Crystal record: Ba4AsSbBr2 (P2/m)

This crystal was built from Pb4AsSbBr2 (P2/m) by replacing Pb by Sr, then replacing Sr by Ba.

r2SCAN: meta-GGA DFT (our DFT code), gave the structure
HSE06: hybrid DFT (VASP), relaxed for itself
PBEsol: plane-wave DFT (our DFT code), relaxed for itself
PET-MAD-S 1.6: machine-learned potential, relaxed for itself

Computing times, on virtual CPUs of a shared Intel Xeon server
Method | k-points | One run
r2SCAN (our DFT code) | 4×6×4 | 2.7 min on 2 CPUs
PBEsol (our DFT code) | 4×6×4 | 2.7 min on 1 CPU
r2SCAN+D4 (our DFT code) | 4×6×4 | 3.1 min on 1 CPU
B1WC (VASP) | 2×3×2 | not given
HSE06 (VASP) | 2×3×2 | not given
PET-MAD-S 1.6 | n/a | under 1 s on 1 CPU
One run is the wall time to compute the 8-atom cell from scratch, at fixed geometry with those k-points, plus any analysis of its bands, orbitals and charges, which differs between methods. Semilocal runs correct the energies, forces and stresses of B1WC (VASP) and HSE06 (VASP) for a coarse k-mesh, and a single run's time leaves them out.

Spin-orbit coupling is left out of the properties listed below, though the crystal holds Sb. The formation energy's elemental references include the Br2 molecule. The HSE06 k-mesh is coarse, which can put its gap about 0.05 eV off.

Property | r2SCAN | HSE06 | PBEsol | PET-MAD-S 1.6
Band gap (eV) | 1.20 | 1.57 | 0.77 | n/a
Formation energy (eV/atom) | −1.888 | −1.783 | −1.624 | −1.925
Volume per atom (Å³) | 40.95 | 41.02 | 38.87 | 40.76
Bulk modulus (GPa) | n/a | n/a | 25 | 24
Shear modulus (GPa) | n/a | n/a | 14 | 15
Debye temperature from elasticity (K) | n/a | n/a | 168 | 172

In r2SCAN the gap is direct; the valence edge is mainly Sb p; the conduction edge is mainly Ba d.

At 0 K, r2SCAN finds no imaginary vibration at the zone centre.

The crystal is monoclinic (P2/m). Its primitive cell in fractional coordinates:
a, b, c = 8.506, 4.901, 8.355 Å; α, β, γ = 90°, 109.86°, 90°
As 0.5 0.5 0
Br 0 0.5 0.5
Br 0.5 0 0.5
Sb 0 0 0
Ba 0.2676 0 0.7776
Ba 0.7324 0 0.2224
Ba 0.2522 0.5 0.2266
Ba 0.7478 0.5 0.7734